Tetragonal PbCuO2 from first principles

PbCuO2 was derived from SnZnO2 (P4mm; itself made from SnO by substitution) by replacing Sn by Pb, then replacing Zn by Cu.

The geometry is from rev-vdW-DF2 (VASP, 520 eV cutoff) under symmetry constraints.

Computing times, on virtual CPUs of a shared server
Method | k-points | One run
rev-vdW-DF2 (VASP) | 10×10×10 | 87 s on 1 CPU
One run is the wall time to compute the 4-atom cell from scratch, at fixed geometry with those k-points, plus any analysis of its bands, orbitals and charges, which differs between methods.

The density of states is a broadened average over interpolated bands, and can be 20% or more from the value at the Fermi level itself. The Fermi velocity is from interpolated bands, which at times puts it 10 to 20% too low.

The crystal is tetragonal, P4mm (No. 99), with a = 3.906 Å, c = 3.905 Å. Its sites are O 2c (0, 1/2, 0.076); Cu 1a (0, 0, 0.134); Pb 1b (1/2, 1/2, 0.715).

Method | Formation energy (eV/atom) | Volume per atom (Å³) | Density of states at E_F (states/eV per atom) | Mean Fermi velocity (10⁵ m/s)
rev-vdW-DF2 | −0.906 | 14.89 | 0.24 | 5.3

It has no band gap in rev-vdW-DF2, and the states at the Fermi level are mainly Cu d and O p.

At 0 K, local-orbital LDA in the program CP2K finds no imaginary vibration at the zone centre.